Relaxed structures: AgGaSeTe

Films of AgGaSeTe with (010) faces were cut to different thicknesses. Each has the bulk's composition, and bare surfaces. Indices refer to the conventional cell of the ordered crystal (Cc). The in-plane lattice was held at the bulk's, and all atoms relaxed.

The (010) surface of AgGaSeTe (Cc), 4.3 Å film, relaxed in PBEsol (GPAW):
8
Lattice="7.3222 -0.0102 0 -2.0869 6.8528 0 0 0 15.3221" pbc="T T F"
Te 3.368 1.498 5.915
Se -1.475 5.017 6.859
Ga 5.2 2.695 7.206
Ag 1.026 6.191 7.458
Ag 2.069 2.765 7.864
Ga 4.156 6.121 8.116
Se -0.431 1.59 8.464
Te 2.324 4.925 9.407

The (010) surface of AgGaSeTe (Cc), 8.6 Å film, relaxed in PBEsol (GPAW):
16
Lattice="7.3222 -0.0102 0 -2.0869 6.8528 0 0 0 19.6314" pbc="T T F"
Te 3.299 1.828 6.03
Se 5.675 5.021 6.67
Ag 0.546 6.362 7.149
Ga 5.311 2.69 7.28
Ag 2.271 2.268 8.521
Se -0.395 1.597 8.723
Ga 4.656 5.972 8.658
Te 2.195 5.053 8.823
Te -1.466 5.058 10.809
Se 3.266 1.592 10.909
Ga 0.995 5.977 10.974
Ag 5.932 2.263 11.111
Ga 1.65 2.695 12.351
Ag 4.207 6.357 12.482
Se 2.014 5.026 12.961
Te -0.362 1.834 13.602

The (010) surface of AgGaSeTe (Cc), 12.9 Å film, relaxed in PBEsol (GPAW):
24
Lattice="7.3222 -0.0102 0 -2.0869 6.8528 0 0 0 23.9407" pbc="T T F"
Te 3.289 1.796 5.993
Se 5.654 5.073 6.777
Ag 0.567 6.379 7.249
Ga 5.243 2.733 7.287
Ag 2.302 2.294 8.469
Se -0.377 1.662 8.611
Ga 4.634 6.058 8.743
Te 2.206 5.051 8.924
Ag 5.566 2.471 10.676
Se 3.117 1.546 10.875
Te -1.524 5.185 10.935
Ga 0.999 5.943 11.073
Ga 2.042 2.517 12.868
Te -0.48 1.759 13.005
Se 2.074 4.972 13.066
Ag 4.522 5.897 13.265
Te 3.25 1.625 15.016
Ga 5.678 2.632 15.198
Se -1.421 5.088 15.33
Ag 1.259 5.721 15.472
Ag 1.611 2.953 16.692
Ga 4.2 6.159 16.654
Se 6.697 1.647 17.164
Te 2.246 5.222 17.948
